Crystal record: LuTeH (P-6m2)

The starting structure is a calculated one, made by putting other elements into a structure from the Materials Project or the Crystallography Open Database and relaxing it with the learned potential PET-OMat.

We optimised the atoms and lattice with plane-wave r2SCAN in our DFT code, keeping the symmetry. We then ran the hybrid HSE06 (VASP) on the result. For comparison we relaxed it with PBEsol (our DFT code) and the machine-learned potential PET-OMat-S.

Computing times, on virtual CPUs of a shared AMD EPYC server
Method | k-points | One run
r2SCAN (our DFT code) | 9×9×7 | 24 s on 1 CPU
PBEsol (our DFT code) | 9×9×7 | 28 s on 1 CPU
r2SCAN+D4 (our DFT code) | 9×9×7 | 26 s on 1 CPU
TM (VASP) | 9×9×7 | not given
HSE06 (VASP) | 5×5×4 | not given
HISS (our DFT code) | 5×5×4 | 27 s on 1 CPU
PET-OMat-S | n/a | under 1 s on 1 CPU
One run is the wall time to compute the 3-atom cell from scratch, at fixed geometry with those k-points, plus any analysis of its bands, orbitals and charges, which differs between methods.

Spin-orbit coupling is left out of the properties listed below, though the crystal holds Te.

The crystal is hexagonal (P-6m2). Its primitive cell in POSCAR format:
LuTeH
1.0
3.9139 0 0
-1.957 3.3896 0
0 0 4.1461
H Te Lu
1 1 1
Direct
0.3333 0.6667 0
0.6667 0.3333 0.5
0 0 0

At 0 K, r2SCAN finds no imaginary vibration at the zone centre.

Band gap (eV): r2SCAN gives 1.85, HSE06 gives 2.11, PBEsol gives 1.29
Formation energy (eV/atom): r2SCAN gives −1.201, PBEsol gives −1.108, PET-OMat-S gives −1.059
Volume per atom (Å³): r2SCAN gives 18.33, PBEsol gives 17.55, PET-OMat-S gives 18.47
Mean static permittivity: r2SCAN gives 16.6, PBEsol gives 16.8
Bulk modulus (GPa): PBEsol gives 80, PET-OMat-S gives 84
Harmonic-mean hole mass (m_e): r2SCAN gives 0.19, PBEsol gives 0.14
Mean electronic permittivity: r2SCAN gives 10.00, PBEsol gives 11.88
Shear modulus (GPa): PBEsol gives 63, PET-OMat-S gives 60
Debye temperature from elasticity (K): PBEsol gives 324, PET-OMat-S gives 320

In r2SCAN the gap is nearly direct; the valence edge is mainly Te p and H s.